Relaxed structures: InSbSe4

The In and Sb atoms of InSbSe4 were arranged in different patterns on the sites that they share. All patterns used one cell of 24 atoms with 8 of these sites, and the atoms and the lattice relaxed.

InSbSe4 (P2/m), relaxed in rVV10:
{"group": "P2/m", "cell": {"a": 5.486, "b": 4.045, "c": 7.102, "beta": 95.48}, "sites": [["In", "1a", 0, 0, 0], ["Sb", "1f", 0, 0.5, 0.5], ["Se", "2m", 0.2898, 0, 0.342], ["Se", "2n", 0.2988, 0.5, 0.8528]]}

InSbSe4 (P2/c), relaxed in rVV10:
{"group": "P2/c", "cell": {"a": 5.356, "b": 8.379, "c": 7.379, "beta": 94.67}, "sites": [["In", "2e", 0, 0.127, 0.25], ["Sb", "2e", 0, 0.3971, 0.75], ["Se", "4g", 0.281, 0.3784, 0.4211], ["Se", "4g", 0.3253, 0.0908, 0.9502]]}

InSbSe4 (P1), relaxed in rVV10:
24
Lattice="-5.8494 -0.257 7.188 5.2699 0.2334 6.9259 5.9136 8.6473 -0.1641" pbc="T T T"
Se 1.355 1.873 1.089
Se 4.035 4.178 2.057
In -0.113 2.015 3.516
Sb 5.571 6.577 3.488
Se 1.852 3.911 4.624
Se 7.139 8.563 4.593
Se 1.97 8.298 4.999
Se 3.628 2.64 5.669
Se -1.675 2.233 5.847
Se 3.647 6.819 5.904
Sb -0.101 4.23 7.02
In -0.37 0.084 7.051
In 5.453 4.341 7.093
In -0.002 8.129 7.163
Se 6.965 6.498 7.937
Se 1.56 1.977 8.336
Se 1.431 6.303 8.542
Se 3.253 0.402 9.179
Se 3.881 4.527 9.388
Se -1.865 -0.012 9.491
Sb 5.518 6.598 10.295
Sb -0.288 2.179 10.599
Se 1.098 4.384 11.891
Se 3.757 6.46 12.782
